Computed properties of Mo2V2STe7 (P3m1)

The starting structure is that of MoTe2 (P6_3/mmc), with 1/2 of the Mo replaced by V and 1/8 of the Te replaced by S in one ordered arrangement.

rev-vdW-DF2: plane-wave DFT (VASP), gave the structure
r2SCAN+D3(BJ): meta-GGA DFT (GPAW), at the rev-vdW-DF2 geometry
TASK: meta-GGA DFT (VASP), at the rev-vdW-DF2 geometry

Computing times, on virtual CPUs of a shared AMD EPYC server
Method | k-points | One run
rev-vdW-DF2 (VASP) | 11×11×1 | not given
r2SCAN+D3(BJ) (GPAW) | 11×11×1 | 8.2 min on 8 CPUs
TASK (VASP) | 11×11×1 | not given
PBEsol+DMFT (w2dynamics) | 12×12×1 | not given
One run is the wall time to compute the 12-atom cell from scratch, at fixed geometry with those k-points, plus any analysis of its bands, orbitals and charges, which differs between methods. DMFT's k-points and times are for primitive cells, which can have fewer atoms, and one run covers its bands and all the iterations of its loop.

The formation energy's elemental references include the S8 molecule. TASK is a meta-GGA for band gaps, whose exchange depends strongly on the kinetic energy density, with LDA correlation. The density of states is a broadened average over interpolated bands, and can be 20% or more from the value at the Fermi level itself. The spins were started parallel, and another order may lie lower.

The crystal is trigonal (P3m1). Its primitive cell in fractional coordinates:
a, b, c = 3.507, 3.507, 27.236 Å; α, β, γ = 90°, 90°, 120°
S 0 0 0.1851
V 0.6667 0.3333 0.1387
V 0.6667 0.3333 0.6224
Mo 0 0 0.368
Mo 0 0 0.8781
Te 0.6667 0.3333 0.3009
Te 0 0 0.0707
Te 0.6667 0.3333 0.4349
Te 0.6667 0.3333 0.8111
Te 0 0 0.5576
Te 0 0 0.6873
Te 0.6667 0.3333 0.9452

Property | Method and value
Formation energy (eV/atom) | rev-vdW-DF2 gives −0.358
Spin moment per atom (μB) | rev-vdW-DF2 gives 0.13, r2SCAN+D3(BJ) gives 0.17, TASK gives 0.18
Volume per atom (Å³) | rev-vdW-DF2 gives 24.17
Density of states within 0.4 eV of E_F (states/eV per atom) | rev-vdW-DF2 gives 0.48, r2SCAN+D3(BJ) gives 0.31, TASK gives 0.30

It has no band gap in rev-vdW-DF2, and the states at the Fermi level are mainly V d. Dynamical mean-field theory (PBEsol+DMFT in w2dynamics; U = 3.2 eV and J = 0.53 eV on Mo d; U = 4.9 eV and J = 0.64 eV on V d; a static U of 3 eV on S p and 2 eV on Te p) describes the paramagnet at 600 K. Such results depend on U and J, and some true Mott insulators stay metals. The paramagnet is a metal whose quasiparticles are damped, so its mass enhancement is rough. It has a mass enhancement of 1.6 and unscreened d moments of up to 0.7 μB.